Orthorhombic VPdNi from first principles

This crystal was built from VPtNi (Imm2; itself made from VNi2 by substitution) by replacing Pt by Pd.

Structure relaxed by PBE in the program VASP. Relaxed separately: the machine-learned potential PET-OMat-S.

Computing times, on virtual CPUs of a shared server
Method | k-points | One run
PBE (VASP) | 14×14×14 | 2.7 min on 1 CPU
PET-OMat-S | n/a | under 1 s on 1 CPU
One run is the wall time to compute the 3-atom cell from scratch, at fixed geometry with those k-points, plus any analysis of its bands, orbitals and charges, which differs between methods.

The density of states is a broadened average over interpolated bands, and can be 20% or more from the value at the Fermi level itself. The properties listed below are for a state with no moment on Ni. The Fermi velocity is from interpolated bands, which at times puts it 10 to 20% too low.

The crystal is orthorhombic (Imm2). Its primitive cell in POSCAR format:
VPdNi
1.0
-2.6898 0 0
0 3.5966 0
1.3449 -1.7983 -4.042
V Ni Pd
1 1 1
Direct
0.9917 0.9917 0.9833
0.3413 0.3413 0.6826
0.6671 0.6671 0.3341

Property | PBE | PET-OMat-S
Formation energy (eV/atom) | −0.232 | −0.222
Volume per atom (Å³) | 13.03 | 12.99
Bulk modulus (GPa) | n/a | 190
Density of states at E_F (states/eV per atom) | 0.92 | n/a
Mean Fermi velocity (10⁵ m/s) | 3.3 | n/a

It has no band gap in PBE, and the states at the Fermi level are mainly V d and Ni d.

At 0 K, PET-OMat-S finds no imaginary vibration in a supercell of 48 atoms.